Relaxed structures: Sr3CuFe2O6

One point defect at a time was put into Sr3CuFe2O6: O vacancy (next to 2 Fe); Sr vacancy (site 2 of 2); O interstitial. The perfect cell has 48 atoms. Its lattice was held, and the atoms relaxed.

Sr3CuFe2O6 (P4/mmm), spin-polarized, relaxed in PBEsol:
{"group": "P4/mmm", "cell": {"a": 3.855, "c": 10.362}, "sites": [["Cu", "1b", 0, 0, 0.5], ["Fe", "2g", 0, 0, 0.159], ["O", "2e", 0, 0.5, 0.5], ["O", "4i", 0, 0.5, 0.1649], ["Sr", "1c", 0.5, 0.5, 0], ["Sr", "2h", 0.5, 0.5, 0.3396]]}

A neutral O vacancy (next to 2 Fe) in Sr3CuFe2O6 (P4/mmm), 48-atom cell, spin-polarized, relaxed in PBEsol:
{"group": "Imm2", "cell": {"a": 7.709, "b": 7.709, "c": 20.723}, "sites": [["Cu", "4d", 0, 0.2501, 0.2506], ["Cu", "4d", 0, 0.2506, 0.7495], ["Fe", "4d", 0, 0.2455, 0.4209], ["Fe", "4d", 0, 0.2467, 0.921], ["Fe", "4d", 0, 0.2498, 0.5792], ["Fe", "4d", 0, 0.2508, 0.0793], ["O", "2a", 0, 0, 0.0826], ["O", "2a", 0, 0, 0.2507], ["O", "2a", 0, 0, 0.4174], ["O", "2a", 0, 0, 0.5819], ["O", "2a", 0, 0, 0.7494], ["O", "2a", 0, 0, 0.9182], ["O", "2b", 0, 0.5, 0.0823], ["O", "2b", 0, 0.5, 0.2506], ["O", "2b", 0, 0.5, 0.5824], ["O", "2b", 0, 0.5, 0.75], ["O", "2b", 0, 0.5, 0.9174], ["O", "8e", 0.2421, 0.2598, 0.4175], ["O", "8e", 0.2499, 0.2494, 0.5824], ["O", "8e", 0.2499, 0.2504, 0.7499], ["Sr", "4c", 0.2455, 0, 0.8284], ["Sr", "4c", 0.2468, 0, 0.0023], ["Sr", "4c", 0.2494, 0.5, 0.8301], ["Sr", "4c", 0.2495, 0.5, 0], ["Sr", "4c", 0.2496, 0.5, 0.169], ["Sr", "4c", 0.2498, 0, 0.1698]]}

A neutral Sr vacancy (site 2 of 2) in Sr3CuFe2O6 (P4/mmm), 48-atom cell, spin-polarized, relaxed in PBEsol:
{"group": "I4mm", "cell": {"a": 7.709, "c": 20.723}, "sites": [["Cu", "8c", 0.2466, 0.2466, 0.4983], ["Fe", "8c", 0.2465, 0.2465, 0.3294], ["Fe", "8c", 0.2495, 0.2495, 0.6716], ["O", "8d", 0, 0.248, 0.9985], ["O", "8d", 0, 0.2494, 0.1676], ["O", "8d", 0, 0.2495, 0.6691], ["O", "8d", 0, 0.25, 0.833], ["O", "8d", 0, 0.2545, 0.3288], ["O", "8d", 0, 0.2615, 0.5046], ["Sr", "2a", 0, 0, 0.079], ["Sr", "2a", 0, 0, 0.2537], ["Sr", "2a", 0, 0, 0.5711], ["Sr", "2a", 0, 0, 0.7503], ["Sr", "2a", 0, 0, 0.9191], ["Sr", "4b", 0, 0.5, 0.0812], ["Sr", "4b", 0, 0.5, 0.2501], ["Sr", "4b", 0, 0.5, 0.4206]]}

A neutral O interstitial in Sr3CuFe2O6 (P4/mmm), 48-atom cell, spin-polarized, relaxed in PBEsol:
{"group": "I4/mmm", "cell": {"a": 7.709, "c": 20.723}, "sites": [["Cu", "4d", 0, 0.5, 0.25], ["Cu", "4e", 0, 0, 0.2447], ["Fe", "4e", 0, 0, 0.0887], ["Fe", "4e", 0, 0, 0.4263], ["Fe", "8g", 0, 0.5, 0.0849], ["O", "2a", 0, 0, 0], ["O", "16n", 0, 0.2496, 0.2483], ["O", "16n", 0, 0.2524, 0.419], ["O", "16n", 0, 0.2616, 0.0901], ["Sr", "8h", 0.2399, 0.2399, 0], ["Sr", "16m", 0.2451, 0.2451, 0.3295]]}
